Relaxed structures: Au7GaSn2Sb2

One point defect at a time was put into Au7GaSn2Sb2: Ga-on-Sb antisite; Au vacancy (10-fold site); Ga-on-Au antisite (10-fold site). The perfect cell has 24 atoms. Its lattice was held, and the atoms relaxed.

A neutral Ga-on-Sb antisite in Au7GaSn2Sb2 (I4/mmm), 24-atom cell, relaxed in r2SCAN:
24
Lattice="4.1003 4.1003 0 -4.1003 4.1003 0 -2.0502 2.0502 16.1987" pbc="T T T"
Au 0 0 0.001
Au 0 2.046 2.068
Au -2.055 4.101 2.068
Au 2.055 4.1 2.068
Au 0 6.155 2.068
Sn -4.1 4.1 3.936
Sn 0 4.1 3.893
Au 0 4.1 6.579
Au -4.1 4.1 6.704
Sb -2.05 2.05 6.891
Sb -2.05 6.15 6.905
Ga -4.1 4.1 9.318
Sb 0 4.1 9.293
Au -2.05 2.05 9.594
Au -2.05 6.15 9.607
Sn -2.05 2.05 12.273
Sn -2.05 6.15 12.289
Au -2.051 4.096 14.116
Au -4.104 6.15 14.116
Au 0.004 6.151 14.116
Au -2.05 8.205 14.116
Ga -4.1 4.1 16.196
Ga 0 4.1 16.182
Au -2.05 6.15 16.186

A neutral Ga-on-Sb antisite in Au7GaSn2Sb2 (I4/mmm), 24-atom cell, relaxed in PBEsol:
24
Lattice="4.0471 4.0471 0 -4.0471 4.0471 0 -2.0236 2.0236 16.2279" pbc="T T T"
Au 0 0 0.001
Au 0 2.019 2.061
Au -2.028 4.047 2.061
Au 2.028 4.047 2.061
Au 0 6.076 2.061
Sn 0 4.047 3.913
Sn -4.047 4.047 3.964
Au 0 4.047 6.583
Au -4.047 4.047 6.71
Sb -2.024 2.024 6.913
Sb -2.024 6.071 6.924
Ga -4.047 4.047 9.333
Sb 0 4.047 9.293
Au -2.024 2.024 9.613
Au -2.024 6.071 9.624
Sn -2.024 2.024 12.281
Sn -2.024 6.071 12.294
Au -2.024 4.044 14.155
Au -4.05 6.07 14.155
Au 0.003 6.071 14.155
Au -2.023 8.097 14.155
Ga -4.047 4.047 16.224
Ga 0 4.047 16.213
Au -2.024 6.071 16.218

A neutral Au vacancy (10-fold site) in Au7GaSn2Sb2 (I4/mmm), 24-atom cell, relaxed in r2SCAN:
23
Lattice="4.1003 4.1003 0 -4.1003 4.1003 0 -2.0502 2.0502 16.1987" pbc="T T T"
Ga 1.955 2.046 0.345
Ga -1.955 2.054 0.345
Au -2.05 4.1 2.006
Au 2.05 4.1 1.999
Au 0 2.05 2.474
Sn 0.003 4.603 3.789
Sn -0.003 7.698 3.789
Au 0.008 4.115 6.514
Au -0.008 8.186 6.514
Sb -2.02 2.055 6.748
Sb -2.081 6.146 6.748
Sb 0.048 4.101 9.27
Sb -0.048 8.2 9.27
Au -2.049 2.093 9.511
Au -2.051 6.107 9.511
Sn -2.046 2.474 12.286
Sn -2.055 5.727 12.286
Au -2.05 8.201 13.596
Au -4.1 6.15 14.089
Au 0 6.15 14.079
Au -2.05 4.1 14.853
Au -2.048 6.686 16.146
Au -2.052 9.715 16.146

A neutral Au vacancy (10-fold site) in Au7GaSn2Sb2 (I4/mmm), 24-atom cell, relaxed in PBEsol:
23
Lattice="4.0471 4.0471 0 -4.0471 4.0471 0 -2.0236 2.0236 16.2279" pbc="T T T"
Ga -1.921 2.027 0.284
Ga 1.921 2.02 0.284
Au -2.024 4.047 2.017
Au 2.024 4.047 2.011
Au 0 2.024 2.36
Sn 0.004 4.537 3.811
Sn -0.004 7.604 3.811
Au 0.008 4.051 6.524
Au -0.008 8.09 6.524
Sb -2.003 2.029 6.778
Sb -2.044 6.065 6.778
Sb 0.04 4.048 9.278
Sb -0.04 8.093 9.278
Au -2.021 2.06 9.541
Au -2.026 6.035 9.541
Sn -2.02 2.403 12.302
Sn -2.027 5.691 12.302
Au -2.024 8.094 13.714
Au -4.047 6.071 14.165
Au 0 6.071 14.159
Au -2.024 4.047 14.773
Au -2.022 6.553 16.214
Au -2.025 9.635 16.214

A neutral Ga-on-Au antisite (10-fold site) in Au7GaSn2Sb2 (I4/mmm), 24-atom cell, relaxed in r2SCAN:
24
Lattice="4.1003 4.1003 0 -4.1003 4.1003 0 -2.0502 2.0502 16.1987" pbc="T T T"
Au -0.005 4.601 0.191
Au 0.005 7.7 0.191
Au 0 2.05 1.469
Au -2.05 4.1 2.21
Au 2.05 4.1 2.197
Ga 0 6.15 2.478
Sn 0.007 3.648 3.958
Sn -4.107 4.553 3.958
Au -4.115 4.119 6.651
Au 0.014 4.082 6.651
Sb -2.009 6.142 6.829
Sb 2.009 6.159 6.829
Sb 0.021 4.096 9.367
Sb -0.021 8.205 9.367
Au -2.059 2.071 9.546
Au -2.042 6.13 9.546
Sn -2.044 2.071 12.238
Sn -2.056 6.129 12.238
Au -2.05 8.201 13.886
Au -2.05 4.1 14.056
Au -4.1 6.15 14.277
Au 0 6.15 14.259
Ga -4.006 4.091 15.996
Ga -0.094 4.11 15.996

A neutral Ga-on-Au antisite (10-fold site) in Au7GaSn2Sb2 (I4/mmm), 24-atom cell, relaxed in PBEsol:
24
Lattice="4.0471 4.0471 0 -4.0471 4.0471 0 -2.0236 2.0236 16.2279" pbc="T T T"
Au -0.002 4.411 0.094
Au 0.002 7.73 0.094
Au 0 2.024 1.593
Au -2.024 4.047 2.16
Au 2.024 4.047 2.154
Ga 0 6.071 2.347
Sn 0.005 3.65 3.972
Sn -4.052 4.444 3.972
Au 0.016 4.039 6.66
Au -0.016 8.102 6.66
Sb -1.997 6.059 6.853
Sb 1.997 6.082 6.853
Sb 0.029 4.041 9.373
Sb -0.029 8.101 9.373
Au -2.032 2.052 9.575
Au -2.015 6.042 9.575
Sn -2.021 2.102 12.267
Sn -2.026 5.992 12.267
Au -2.024 8.094 13.931
Au -4.047 6.071 14.238
Au 0 6.071 14.231
Au -2.024 4.047 14.253
Ga -4 4.043 16.119
Ga -0.047 4.051 16.119
